Computed properties of Pd5SbGe (P4/mmm)

Pd5SbGe was derived from Pd5SnGe (P4/mmm) by replacing Sn by Sb.

The geometry is from r2SCAN (our DFT code, 500 eV cutoff) under symmetry constraints. Single-point runs followed with the hybrid HSE06 (our DFT code). Values from PBEsol (our DFT code) and the machine-learned potential MACE-MPA-0 follow a separate relaxation.

Computing times, on virtual CPUs of a shared AMD EPYC server
Method | k-points | One run
r2SCAN (our DFT code) | 10×10×6 | 59 s on 1 CPU
PBEsol (our DFT code) | 10×10×6 | 45 s on 1 CPU
SCAN (GPAW) | 10×10×6 | not given
HSE06 (our DFT code) | 8×8×5 | 42 s on 6 CPUs
MACE-MPA-0 | n/a | under 1 s on 1 CPU
PBEsol+DMFT (w2dynamics) | 10×10×6 | not given
One run is the wall time to compute the 7-atom cell from scratch, at fixed geometry with those k-points, plus any analysis of its bands, orbitals and charges, which differs between methods. DMFT's k-points and times are for primitive cells, which can have fewer atoms, and one run covers its bands and all the iterations of its loop.

HSE06 tends to make a metal's bands too wide and its moments too large, so a GGA is often nearer to measurement. The density of states is a broadened average over interpolated bands, and can be 20% or more from the value at the Fermi level itself.

The crystal is tetragonal (P4/mmm). Its primitive cell in JSON:
{"lattice_angstrom": [[4.0207, 0.0, 0.0], [0.0, 4.0207, 0.0], [0.0, 0.0, 7.0292]], "species": ["Ge", "Pd", "Pd", "Pd", "Pd", "Pd", "Sb"], "fractional": [[0.0, 0.0, 0.5], [0.0, 0.0, 0.0], [0.0, 0.5, 0.2887], [0.0, 0.5, 0.7113], [0.5, 0.0, 0.2887], [0.5, 0.0, 0.7113], [0.5, 0.5, 0.0]]}

At 0 K, MACE-MPA-0 finds a vibration that is very soft or unstable.

Property | r2SCAN | HSE06 | PBEsol | MACE-MPA-0
Formation energy (eV/atom) | −0.459 | n/a | −0.477 | −0.451
Volume per atom (Å³) | 16.23 | n/a | 15.90 | 16.66
Bulk modulus (GPa) | n/a | n/a | 173 | 135
Density of states at E_F (states/eV per atom) | 0.35 | 0.28 | 0.37 | n/a
Shear modulus (GPa) | n/a | n/a | 51 | 43
Debye temperature from elasticity (K) | n/a | n/a | 289 | 268
Highest phonon at Γ (cm⁻¹) | n/a | n/a | 245 | 224

It has no band gap in r2SCAN. It has none in HSE06 either. Dynamical mean-field theory (PBEsol+DMFT in w2dynamics; U = 5.1 eV and J = 0.7 eV on Pd d; a static U of 2 eV on Sb p) describes the paramagnet at 600 K. Such results depend on U and J, and some true Mott insulators stay metals. The paramagnet is a Fermi liquid. It has a mass enhancement of 1.0 and no large unscreened d moment.